Relaxed structures: Mn2As

The outermost plane of Mn on both faces of a (100) film of Mn2As was replaced by Fe, Cu or Re. The film has 12 atoms in its cell. They relaxed, at the in-plane lattice that an earlier step gave it.

A (100) film of Mn2As, about 7 Å thick, spin-polarized, relaxed in PBEsol (VASP):
12
Lattice="3.5552 0 0 0 6.2495 0 0 0 18.3309" pbc="T T F"
As 0 1.541 6.406
Mn 1.778 6.102 6.512
Mn 0 3.89 6.954
Mn 1.778 2.155 8.152
Mn 0 6.19 8.258
As 1.778 4.567 8.438
As 0 1.683 9.893
Mn 1.778 0.059 10.073
Mn 0 4.095 10.179
Mn 1.778 2.359 11.377
Mn 0 0.148 11.819
As 1.778 4.708 11.925

A (100) film of Mn2As, about 7 Å thick, with Fe for the outermost Mn, spin-polarized, relaxed in PBEsol (VASP):
12
Lattice="3.5552 0 0 0 6.2495 0 0 0 18.5559" pbc="T T F"
As 0 1.529 6.45
Fe 1.778 6.162 6.78
Mn 0 3.906 6.983
Mn 1.778 2.123 8.237
Mn 0 6.199 8.353
As 1.778 4.543 8.555
As 0 1.706 10.001
Mn 1.778 0.05 10.203
Mn 0 4.127 10.319
Mn 1.778 2.343 11.573
Fe 0 0.088 11.776
As 1.778 4.72 12.106

A (100) film of Mn2As, about 7 Å thick, with Cu for the outermost Mn, spin-polarized, relaxed in PBEsol (VASP):
12
Lattice="3.5552 0 0 0 6.2495 0 0 0 18.5559" pbc="T T F"
As 0 1.575 6.491
Cu 1.778 6.158 6.57
Mn 0 3.912 7.026
Mn 1.778 2.171 8.286
Mn 0 6.231 8.323
As 1.778 4.606 8.536
As 0 1.644 10.02
Mn 1.778 0.018 10.233
Mn 0 4.078 10.27
Mn 1.778 2.338 11.53
Cu 0 0.092 11.986
As 1.778 4.674 12.064
